Relaxed structures: TaNb5Mo6

Films of TaNb5Mo6 with (001) faces were cut to different thicknesses. Each has the bulk's composition, and bare surfaces. Indices refer to the conventional cell of the ordered crystal (Immm). On the cubic axes of the simpler crystal in which Nb and Ta aren't told apart, (001) is of the type {110}. The in-plane lattice was held at the bulk's, and all atoms relaxed.

The (001) surface of TaNb5Mo6 (Immm), 6.8 Å film, relaxed in r2SCAN:
12
Lattice="4.5501 0.0008 0 -0.0012 6.4334 0 0 0 17.5187" pbc="T T F"
Nb 0 0 6.518
Mo 2.275 1.607 6.531
Nb -0.001 3.217 6.535
Mo 2.274 4.827 6.531
Nb 2.275 0 8.759
Mo 0 1.606 8.759
Ta 2.274 3.217 8.759
Mo -0.001 4.828 8.759
Nb 0 0 11.001
Mo 2.275 1.607 10.987
Nb -0.001 3.217 10.984
Mo 2.274 4.827 10.987

The (001) surface of TaNb5Mo6 (Immm), 6.8 Å film, relaxed in PBEsol:
12
Lattice="4.5181 0.0008 0 -0.0011 6.3862 0 0 0 17.5187" pbc="T T F"
Nb 0 0 6.536
Nb -0.001 3.193 6.55
Mo 2.259 1.595 6.558
Mo 2.258 4.792 6.558
Nb 2.259 0 8.759
Mo 0 1.593 8.759
Ta 2.258 3.193 8.759
Mo -0.001 4.793 8.759
Nb 0 0 10.983
Mo 2.259 1.595 10.961
Nb -0.001 3.193 10.969
Mo 2.258 4.792 10.961

The (001) surface of TaNb5Mo6 (Immm), 13.5 Å film, relaxed in r2SCAN:
24
Lattice="4.5501 0.0008 0 -0.0012 6.4334 0 0 0 24.2892" pbc="T T F"
Nb 0 0 6.5
Mo 2.275 1.607 6.513
Nb -0.001 3.217 6.514
Mo 2.274 4.828 6.513
Nb 2.275 0 8.728
Mo 0 1.606 8.712
Ta 2.274 3.217 8.73
Mo -0.001 4.828 8.712
Nb 0 0 11.018
Mo 2.275 1.608 11.011
Nb -0.001 3.217 11.007
Mo 2.274 4.826 11.011
Nb 2.275 0 13.282
Mo 0 1.609 13.278
Nb 2.274 3.217 13.271
Mo -0.001 4.824 13.278
Ta 0 0 15.56
Mo 2.275 1.611 15.577
Nb -0.001 3.217 15.562
Mo 2.274 4.823 15.577
Nb 2.275 0 17.775
Mo 0 1.611 17.776
Nb 2.274 3.217 17.789
Mo -0.001 4.823 17.776

The (001) surface of TaNb5Mo6 (Immm), 13.5 Å film, relaxed in PBEsol:
24
Lattice="4.5181 0.0008 0 -0.0011 6.3862 0 0 0 24.2892" pbc="T T F"
Nb 0 0 6.543
Mo 2.259 1.594 6.562
Nb -0.001 3.193 6.554
Mo 2.258 4.793 6.562
Mo 0 1.594 8.741
Mo -0.001 4.793 8.741
Nb 2.259 0 8.756
Ta 2.258 3.193 8.758
Nb 0 0 11.027
Mo 2.259 1.596 11.021
Nb -0.001 3.193 11.018
Mo 2.258 4.791 11.021
Nb 2.259 0 13.271
Mo 0 1.598 13.268
Nb 2.258 3.193 13.262
Mo -0.001 4.788 13.268
Ta 0 0 15.531
Mo 2.259 1.6 15.548
Nb -0.001 3.193 15.533
Mo 2.258 4.787 15.548
Nb 2.259 0 17.735
Mo 0 1.6 17.728
Nb 2.258 3.193 17.746
Mo -0.001 4.786 17.728

The (001) surface of TaNb5Mo6 (Immm), 20.3 Å film, relaxed in r2SCAN:
36
Lattice="4.5501 0.0008 0 -0.0012 6.4334 0 0 0 31.0596" pbc="T T F"
Nb 0 0 6.471
Mo 2.275 1.606 6.481
Nb -0.001 3.217 6.485
Mo 2.274 4.828 6.481
Nb 2.275 0 8.696
Mo 0 1.606 8.68
Ta 2.274 3.217 8.696
Mo -0.001 4.828 8.68
Nb 0 0 10.98
Mo 2.275 1.608 10.975
Nb -0.001 3.217 10.969
Mo 2.274 4.827 10.975
Mo 0 1.609 13.247
Nb 2.274 3.217 13.245
Mo -0.001 4.824 13.247
Nb 2.275 0 13.257
Ta 0 0 15.53
Mo 2.275 1.611 15.53
Nb -0.001 3.217 15.53
Mo 2.274 4.823 15.53
Nb 2.275 0 17.803
Mo 0 1.609 17.812
Nb 2.274 3.217 17.815
Mo -0.001 4.824 17.812
Nb 0 0 20.079
Mo 2.275 1.608 20.085
Nb -0.001 3.217 20.091
Mo 2.274 4.827 20.085
Nb 2.275 0 22.363
Mo 0 1.606 22.38
Ta 2.274 3.217 22.363
Mo -0.001 4.828 22.38
Nb 0 0 24.589
Mo 2.275 1.606 24.578
Nb -0.001 3.217 24.575
Mo 2.274 4.828 24.578

The (001) surface of TaNb5Mo6 (Immm), 20.3 Å film, relaxed in PBEsol:
36
Lattice="4.5181 0.0008 0 -0.0011 6.3862 0 0 0 31.0596" pbc="T T F"
Nb 0 0 6.541
Mo 2.259 1.594 6.558
Nb -0.001 3.193 6.553
Mo 2.258 4.793 6.558
Mo 0 1.593 8.734
Mo -0.001 4.793 8.734
Nb 2.259 0 8.751
Ta 2.258 3.193 8.752
Nb 0 0 11.016
Mo 2.259 1.595 11.01
Nb -0.001 3.193 11.006
Mo 2.258 4.792 11.01
Nb 2.259 0 13.273
Mo 0 1.598 13.264
Nb 2.258 3.193 13.263
Mo -0.001 4.788 13.264
Ta 0 0 15.53
Mo 2.259 1.6 15.53
Nb -0.001 3.193 15.53
Mo 2.258 4.787 15.53
Nb 2.259 0 17.787
Mo 0 1.598 17.796
Nb 2.258 3.193 17.797
Mo -0.001 4.788 17.796
Nb 0 0 20.044
Mo 2.259 1.595 20.049
Mo 2.258 4.792 20.049
Nb -0.001 3.193 20.053
Nb 2.259 0 22.309
Mo 0 1.593 22.325
Ta 2.258 3.193 22.308
Mo -0.001 4.793 22.325
Nb 0 0 24.518
Mo 2.259 1.594 24.502
Nb -0.001 3.193 24.507
Mo 2.258 4.793 24.502
